Computed properties of Re7Os (P-6m2)

Re7Os was modelled from Re (P63/mmc) by replacing 12.5% of the Re by Os in an ordered pattern.

We optimised the atoms and lattice with plane-wave r2SCAN in VASP, keeping the symmetry. For comparison we relaxed it with the machine-learned potential PET-OMAD-S and LDA (GPAW).

Computing times, on virtual CPUs of a shared Intel Xeon server
Method | k-points | One run
r2SCAN (VASP) | 8×8×8 | not given
LDA (GPAW) | 8×8×8 | 96 s on 4 CPUs
LAK (VASP) | 8×8×8 | not given
PET-OMAD-S | n/a | under 1 s on 1 CPU
One run is the wall time to compute the 8-atom cell from scratch, at fixed geometry with those k-points, plus any analysis of its bands, orbitals and charges, which differs between methods.

The density of states is a broadened average over interpolated bands, and can be 20% or more from the value at the Fermi level itself.

data_Re7Os
_symmetry_space_group_name_H-M 'P-6m2'
_symmetry_Int_Tables_number 187
_cell_length_a 5.517
_cell_length_b 5.517
_cell_length_c 4.434
_cell_angle_alpha 90
_cell_angle_beta 90
_cell_angle_gamma 120
loop_
_atom_site_label
_atom_site_fract_x
_atom_site_fract_y
_atom_site_fract_z
Os1 0.3333 0.6667 0
Re1 0.3352 0.1676 0
Re2 0.5 0 0.5
Re3 0 0 0.5

Formation energy (eV/atom): r2SCAN gives −0.032, PET-OMAD-S gives −0.018, LDA gives −0.031
Volume per atom (Å³): r2SCAN gives 14.61, PET-OMAD-S gives 14.46, LDA gives 14.14
Bulk modulus (GPa): r2SCAN gives 402, PET-OMAD-S gives 337
Density of states within 0.4 eV of E_F (states/eV per atom): r2SCAN gives 0.76, LDA gives 0.78
Shear modulus (GPa): r2SCAN gives 196, PET-OMAD-S gives 140

It has no band gap in r2SCAN, and the states at the Fermi level are mainly Re d.

At 0 K, r2SCAN finds it unstable, with imaginary vibration at the zone centre (down to 39i cm⁻¹), though PBEsol in the program VASP finds no imaginary vibration at the zone centre. Its r2SCAN energy of mixing from Re and Os in the P63/mmc structure is −33 meV/atom.